Monoclinic ZrTi2SnSe8 from first principles

ZrTi2SnSe8 was modelled from ZrSn3Se8 (P2/m; itself made from SnSe2 by substitution) by replacing 66.7% of the Sn by Ti in an ordered pattern.

How was it computed?
We optimised the atoms and lattice with plane-wave r2SCAN+D3(BJ) in VASP, keeping the symmetry. For comparison we relaxed it with rev-vdW-DF2 (VASP).

Computing times, on virtual CPUs of a shared AMD EPYC server
Method | k-points | One run
r2SCAN+D3(BJ) (VASP) | 6×5×5 | 3.5 min on 8 CPUs
rev-vdW-DF2 (VASP) | 6×5×5 | 2.9 min on 8 CPUs
MS1 (VASP) | 6×5×5 | 10 min on 4 CPUs
One run is the wall time to compute the 12-atom cell from scratch, at fixed geometry with those k-points, plus any analysis of its bands, orbitals and charges, which differs between methods.

The density of states is a broadened average over interpolated bands, and can be 20% or more from the value at the Fermi level itself.

Where are the atoms?
The crystal is monoclinic, P2 (No. 3), with a = 6.105 Å, b = 7.422 Å, c = 6.374 Å, β = 90.3°. Its sites are Se 2e (0.255, 0.015, 0.160), 2e (0.249, 0.260, 0.675), 2e (0.249, 0.490, 0.177), 2e (0.256, 0.740, 0.657); Zr 1b (0, 0.997, 1/2); Ti 1a (0, 0.256, 0), 1b (0, 0.487, 1/2); Sn 1a (0, 0.751, 0).

What is known of its stability?
Its r2SCAN+D3(BJ) energy of mixing from ZrSn3Se8 and ZrTi3Se8 in the P2/m structure is +28 meV/atom.

What does the calculation predict?
Method | Formation energy (eV/atom) | Volume per atom (Å³) | Density of states within 0.4 eV of E_F (states/eV per atom)
r2SCAN+D3(BJ) | −1.103 | 24.07 | 0.19
rev-vdW-DF2 | −0.950 | 23.78 | 0.33

It has no band gap in r2SCAN+D3(BJ), and the states at the Fermi level are mainly Se p and Ti d.